Trigonal K2SrMnV2O8 from first principles

This crystal was modelled from K2BaMnV2O8 (P-3m1) by replacing Ba by Sr.

Method
Structure relaxed by HSE06 in the program VASP. Relaxed separately: r2SCAN (VASP) and the machine-learned potential PET-OMat-S.

Computing times, on virtual CPUs of a shared Intel Xeon server
Method | k-points | One run
HSE06 (VASP) | 3×3×2 | not given
r2SCAN (VASP) | 5×5×4 | not given
PET-OMat-S | n/a | under 1 s on 1 CPU
PBEsol+DMFT (w2dynamics) | 8×8×4 | 16 min on 8 CPUs
One run is the wall time to compute the 14-atom cell from scratch, at fixed geometry with those k-points, plus any analysis of its bands, orbitals and charges, which differs between methods. Semilocal runs correct the energies, forces and stresses of HSE06 (VASP) for a coarse k-mesh, and a single run's time leaves them out. DMFT's k-points and times are for primitive cells, which can have fewer atoms, and one run covers its bands and all the iterations of its loop.

A machine-learned potential finds that this structure, once disturbed, distorts and gains at least 7 meV per atom. The formation energy's elemental references include antiferromagnetic fcc Mn. The HSE06 k-mesh is coarse, which can put its gap about 0.05 eV off. The spins were started parallel, and another order may lie lower.

Properties
Property | HSE06 | r2SCAN | PET-OMat-S
Band gap (eV) | 4.31 | 2.25 | n/a
Formation energy (eV/atom) | −2.528 | −2.662 | n/a
Spin moment per atom (μB) | 0.36 | 0.36 | n/a
Volume per atom (Å³) | 14.46 | 14.23 | 15.03
Bulk modulus (GPa) | n/a | n/a | 62
Harmonic-mean electron mass (m_e) | n/a | 2.054 | n/a

In HSE06 the valence edge is mainly Mn d. Dynamical mean-field theory (PBEsol+DMFT in w2dynamics; U = 6.8 eV and J = 0.76 eV on Mn d; a static U of 8 eV on O p) describes the paramagnet at 600 K. Such results depend on U and J, and a gap is typically 0.6 eV off. The paramagnet is an insulator, whose states are 55% Mn d just below the gap and 0% just above. It has a gap of about 3.0 eV and unscreened d moments of up to 4.8 μB.

Stability
At 0 K, PET-OMat-S finds it unstable, with imaginary vibration at the zone centre (down to 80i cm⁻¹).

Structure
The crystal is trigonal (P-3m1). Its primitive cell in POSCAR format:
K2SrMnV2O8
1.0
5.6844 0 0
-2.8422 4.9228 0
0 0 7.2324
O K V Mn Sr
8 2 2 1 1
Direct
0.3333 0.6667 0.007
0.6667 0.3333 0.993
0.169 0.831 0.6974
0.831 0.169 0.3026
0.169 0.338 0.6974
0.831 0.662 0.3026
0.662 0.831 0.6974
0.338 0.169 0.3026
0.3333 0.6667 0.3504
0.6667 0.3333 0.6496
0.3333 0.6667 0.7786
0.6667 0.3333 0.2214
0 0 0.5
0 0 0